Relaxed structures: ZnO

One point defect at a time was put into strained ZnO: O vacancy; Zn vacancy. The perfect cell has 32 atoms. Its lattice was held, and the atoms relaxed.

A neutral O vacancy in ZnO (I4/mmm), under -0.8% of biaxial strain in the (001) plane, 32-atom cell, relaxed in PBEsol (VASP):
{"group": "I4/mmm", "cell": {"a": 8.48, "c": 8.631}, "sites": [["O", "2b", 0, 0, 0.5], ["O", "4c", 0, 0.5, 0], ["O", "8h", 0.2492, 0.2492, 0], ["O", "16n", 0, 0.2495, 0.2496], ["Zn", "4d", 0, 0.5, 0.25], ["Zn", "4e", 0, 0, 0.2431], ["Zn", "8f", 0.25, 0.25, 0.25], ["Zn", "8i", 0, 0.2401, 0], ["Zn", "8j", 0, 0.2507, 0.5]]}

A neutral Zn vacancy in ZnO (I4/mmm), under -0.8% of biaxial strain in the (001) plane, 32-atom cell, spin-polarized, relaxed in PBEsol (VASP):
{"group": "I4/mmm", "cell": {"a": 8.48, "c": 8.631}, "sites": [["O", "4d", 0, 0.5, 0.25], ["O", "4e", 0, 0, 0.2683], ["O", "8f", 0.25, 0.25, 0.25], ["O", "8i", 0, 0.2661, 0], ["O", "8j", 0, 0.2503, 0.5], ["Zn", "2b", 0, 0, 0.5], ["Zn", "4c", 0, 0.5, 0], ["Zn", "8h", 0.2453, 0.2453, 0], ["Zn", "16n", 0, 0.2459, 0.2449]]}
